Crystal record: Hf2TiTe9 (P-1)

Hf2TiTe9 was derived from HfTe3 (P21/m) by replacing 33.3% of the Hf by Ti in an ordered pattern.

Method
Structure relaxed by rVV10 in a DFT program. Also run on that structure: the hybrid HSE06+D3(BJ). Relaxed separately: r2SCAN+D3(BJ).

Computing times, on virtual CPUs of a shared AMD EPYC server
Method | k-points | One run
rVV10 | 5×3×3 | 66 s on 4 CPUs
r2SCAN+D3(BJ) | 5×3×3 | 61 s on 4 CPUs
HSE06+D3(BJ) | 5×3×3 | 1.7 min on 16 CPUs
HSE12s | 5×3×3 | 1.7 min on 16 CPUs
One run is the wall time to compute the 24-atom cell from scratch, at fixed geometry with those k-points, plus any analysis of its bands, orbitals and charges, which differs between methods.

HSE06+D3(BJ) tends to make a metal's bands too wide and its moments too large, so a GGA is often nearer to measurement. The density of states is a broadened average over interpolated bands, and can be 20% or more from the value at the Fermi level itself. The geometry comes from the rVV10 functional, which tends to make lattice constants too large, by up to about 3%.

Structure
data_Hf2TiTe9
_symmetry_space_group_name_H-M 'P-1'
_symmetry_Int_Tables_number 2
_cell_length_a 7.175
_cell_length_b 9.842
_cell_length_c 10.916
_cell_angle_alpha 101.98
_cell_angle_beta 107.13
_cell_angle_gamma 94.7
loop_
_atom_site_label
_atom_site_fract_x
_atom_site_fract_y
_atom_site_fract_z
Te1 0.071 0.0097 0.8275
Te2 0.2618 0.3285 0.1673
Te3 0.6054 0.6679 0.174
Te4 0.5807 0.1655 0.1607
Te5 0.08 0.4945 0.833
Te6 0.2459 0.8299 0.1666
Te7 0.3907 0.6538 0.4474
Te8 0.0549 0.317 0.4504
Te9 0.2712 0.0075 0.5491
Ti1 0.0048 0.7891 0.331
Hf1 0.6715 0.4563 0.3314
Hf2 0.3355 0.122 0.3315

Properties
Formation energy (eV/atom): rVV10 gives −0.510, r2SCAN+D3(BJ) gives −0.676
Volume per atom (Å³): rVV10 gives 29.67, r2SCAN+D3(BJ) gives 28.44
Density of states within 0.4 eV of E_F (states/eV per atom): rVV10 gives 0.38, HSE06+D3(BJ) gives 0.26, r2SCAN+D3(BJ) gives 0.30

It has no band gap in rVV10, and the states at the Fermi level are mainly Te p. It has none in HSE06+D3(BJ) or HSE12s either.

Stability
Its rVV10 energy of mixing from HfTe3 and TiTe3 in the P21/m structure is +4 meV/atom.